Computed properties of TaSbS5 (Pm)

TaSbS5 was built from TaNbO5 (Pm; itself made from Ta2O5 by substitution) by replacing Nb by Sb, then replacing O by S.

Method
We optimised the atoms and lattice with plane-wave PBE in VASP, keeping the symmetry. We then ran the hybrid HSE06@PBE (GPAW) and r2SCAN+rVV10 (VASP) on the result.

Computing times, on virtual CPUs of a shared server
Method | k-points | One run
PBE (VASP) | 5×5×3 | not given
r2SCAN+rVV10 (VASP) | 5×5×3 | not given
HSE06@PBE (GPAW) | 3×3×2 | 1.8 min on 4 CPUs
One run is the wall time to compute the 7-atom cell from scratch, at fixed geometry with those k-points, plus any analysis of its bands, orbitals and charges, which differs between methods.

An atom moved by 2.3 Å as the cell relaxed, so its bonds may not be those that it was built with. The cell's proportions changed by 84% as it relaxed. A machine-learned potential finds that this structure, once disturbed, distorts and gains at least 41 meV per atom. The formation energy's elemental references include the S8 molecule.

Structure
The crystal is monoclinic (Pm). Its primitive cell in fractional coordinates:
a, b, c = 6.785, 3.755, 10.17 Å; α, β, γ = 90°, 99.72°, 90°
S 0.7698 0.5 0.2777
S 0.945 0.5 0.6913
S 0.2574 0 0.1487
S 0.7898 0 0.976
S 0.2407 0 0.3533
Sb 0.0651 0 0.8468
Ta 0.9323 0 0.2062

Ta has 5 S at 2.35 to 2.38 Å; Sb has 3 S at 2.46 to 2.50 Å.

Properties
Property | Method and value
Band gap (eV) | PBE gives 0.42, HSE06@PBE gives 1.31, r2SCAN+rVV10 gives 0.57
Formation energy (eV/atom) | PBE gives −0.379
Volume per atom (Å³) | PBE gives 36.48

In PBE the gap is nearly direct; the valence edge is mainly S p; the conduction edge is mainly S p and Sb p. The machine-learned potential SevenNet-l3i5 has no result, as it relaxes the crystal to another structure.